WSiC2 (Pmc21)

This crystal was modelled from TiSiC2 (Pmc21; itself made from SiC by substitution) by replacing Ti by W.

How was it computed?
VASP relaxed the cell in r2SCAN, with PBE PAW potentials (C, Si, W_sv), a 520 eV cutoff, Gaussian smearing of 0.1 eV. That geometry also served for the hybrid HSE06 (VASP). A copy was also relaxed with PBEsol (Quantum ESPRESSO) and the machine-learned potential SevenNet-0.

Computing times, on virtual CPUs of a shared Intel Xeon server
Method | k-points | One run
r2SCAN (VASP) | 11×6×8 | not given
r2SCAN (GPAW) | 11×6×8 | 2.8 min on 8 CPUs
PBEsol (Quantum ESPRESSO) | 11×6×8 | not given
MS2 (GPAW) | 11×6×8 | 5.5 min on 4 CPUs
HSE06 (VASP) | 10×6×8 | not given
SevenNet-0 | n/a | under 1 s on 1 CPU
One run is the wall time to compute the 8-atom cell from scratch, at fixed geometry with those k-points, plus any analysis of its bands, orbitals and charges, which differs between methods. HSE06 (VASP) takes its exact exchange from every second k-point along each axis.

The formation energy's elemental references include diamond-cubic C. HSE06 tends to make a metal's bands too wide and its moments too large, so a GGA is often nearer to measurement. The density of states is a broadened average over interpolated bands, and can be 20% or more from the value at the Fermi level itself.

Where are the atoms?
The crystal is orthorhombic (Pmc21). Its primitive cell in POSCAR format:
WSiC2
1.0
3.212 0 0
0 6.143 0
0 0 4.5033
C Si W
4 2 2
Direct
0 0.2977 0.082
0.5 0.1453 0.5884
0.5 0.8547 0.0884
0 0.7023 0.582
0.5 0.1522 0.011
0.5 0.8478 0.511
0 0.3528 0.5686
0 0.6472 0.0686

What is known of its stability?
At 0 K, PBEsol finds no imaginary vibration at the zone centre. In r2SCAN it is unstable against its elements.

What does the calculation predict?
Property | r2SCAN | HSE06 | PBEsol | SevenNet-0
Formation energy (eV/atom) | 0.303 | n/a | 0.322 | 0.112
Volume per atom (Å³) | 11.11 | n/a | 10.92 | 10.92
Bulk modulus (GPa) | n/a | n/a | 243 | 213
Density of states at E_F (states/eV per atom) | 0.29 | 0.22 | 0.31 | n/a
Shear modulus (GPa) | n/a | n/a | 117 | 72
Debye temperature from elasticity (K) | n/a | n/a | 541 | 427
Highest phonon at Γ (cm⁻¹) | n/a | n/a | 816 | 741

It has no band gap in r2SCAN, and the states at the Fermi level are mainly W d. It has none in HSE06 either.